Relaxed structures: Cd2Ta2O7

In Cd2Ta2O7, every Cd atom was replaced by Ca, Mn, Hg or Pb. Each began in the structure of Cd2Ta2O7, and the atoms and the lattice relaxed within its symmetry.

Mn2Ta2O7 (Fd-3m), spin-polarized, not the ground state, relaxed in PBEsol (Quantum ESPRESSO):
{"group": "Fd-3m", "origin": 2, "cell": {"a": 10.216}, "sites": [["Mn", "16c", 0, 0, 0], ["O", "8a", 0.125, 0.125, 0.125], ["O", "48f", 0.074, 0.375, 0.875], ["Ta", "16d", 0, 0, 0.5]]}

Pb2Ta2O7 (Fd-3m), relaxed in PBEsol (Quantum ESPRESSO):
{"group": "Fd-3m", "origin": 2, "cell": {"a": 10.693}, "sites": [["O", "8b", 0.125, 0.125, 0.625], ["O", "48f", 0.0606, 0.375, 0.375], ["Pb", "16d", 0, 0, 0.5], ["Ta", "16c", 0, 0, 0]]}

Pb2Ta2O7 (Fd-3m), held on the lattice of Cd2Ta2O7, relaxed in PBEsol (Quantum ESPRESSO):
{"group": "Fd-3m", "origin": 2, "cell": {"a": 10.379}, "sites": [["O", "8b", 0.125, 0.125, 0.625], ["O", "48f", 0.0658, 0.375, 0.375], ["Pb", "16d", 0, 0, 0.5], ["Ta", "16c", 0, 0, 0]]}
